Crystal record: CaTi2O5 (P-1)

This crystal was built from CaGe2O5 (P-1) by replacing Ge by Ti.

The geometry is from r2SCAN (VASP, 520 eV cutoff) under symmetry constraints. Single-point runs followed with the hybrid HSE06 (VASP). Values from PBEsol (VASP) and the machine-learned potential SevenNet-0 follow a separate relaxation.

Computing times, on virtual CPUs of a shared Intel Xeon server
Method | k-points | One run
r2SCAN (VASP) | 5×5×4 | 3.6 min on 6 CPUs
PBEsol (VASP) | 5×5×4 | 3.5 min on 4 CPUs
SCAN (VASP) | 5×5×4 | 12 min on 2 CPUs
r2SCAN0 (VASP) | 3×3×2 | 11 min on 12 CPUs
HSE06 (VASP) | 3×3×3 | 19 min on 16 CPUs
SevenNet-0 | n/a | under 1 s on 1 CPU
One run is the wall time to compute the 16-atom cell from scratch, at fixed geometry with those k-points, plus any analysis of its bands, orbitals and charges, which differs between methods. Semilocal runs correct the energies, forces and stresses of HSE06 (VASP) for a coarse k-mesh, and a single run's time leaves them out.

Optical values are for the mean permittivity over polarisations, from direct transitions, broadened by 0.1 eV or more, and lack excitons, local fields and phonons. They have a k-mesh of their own (8×8×6), which can leave them a few per cent off. For HSE06 they come from the transitions of r2SCAN, all moved by the difference between the direct gaps, which can jump by a few tenths of an eV where that gap changes its k-point or its bands. The onset of absorption is not the band gap. In tests on known crystals, it was typically 23% too low in PBEsol and 8% too low in r2SCAN, but 9% too high with the hybrid HSE06. In tests on transparent crystals, the index at 589 nm was typically 11% too high in PBEsol and 6% too high in r2SCAN, and 3 or 4% off with the hybrid HSE06. The HSE06 k-mesh is coarse, which can put its gap about 0.05 eV off.

The crystal is triclinic, P-1 (No. 2), with a = 5.459 Å, b = 5.796 Å, c = 7.165 Å, α = 106.7°, β = 99.7°, γ = 107.9°. Its sites are O 2i (0.094, 0.962, 0.252), 2i (0.945, 0.332, 0.125), 2i (0.279, 0.356, 0.613), 2i (0.712, 0.130, 0.417), 2i (0.384, 0.210, 0.037); Ca 2i (0.344, 0.702, 0.225); Ti 1a (0, 0, 0), 1b (0, 0, 1/2), 2i (0.682, 0.316, 0.250). Ca has 8 O at 2.32 to 2.87 Å.

Property | r2SCAN | HSE06 | PBEsol | SevenNet-0
Band gap (eV) | 3.30 | 4.46 | 2.89 | n/a
Formation energy (eV/atom) | −3.402 | n/a | −3.193 | −3.133
Volume per atom (Å³) | 12.38 | n/a | 12.19 | 12.79
Onset of strong absorption (10 per μm), in eV | 3.66 | 4.78 | 3.24 | n/a
Reflectance at 589 nm (%) | 16.0 | 13.3 | 19.0 | n/a
Refractive index at 589 nm | 2.34 | 2.15 | 2.54 | n/a

In r2SCAN the gap is indirect; the valence edge is mainly O p; the conduction edge is mainly Ti d.

At 0 K, SevenNet-0 finds it unstable, with imaginary vibration at the zone centre (down to 93i cm⁻¹).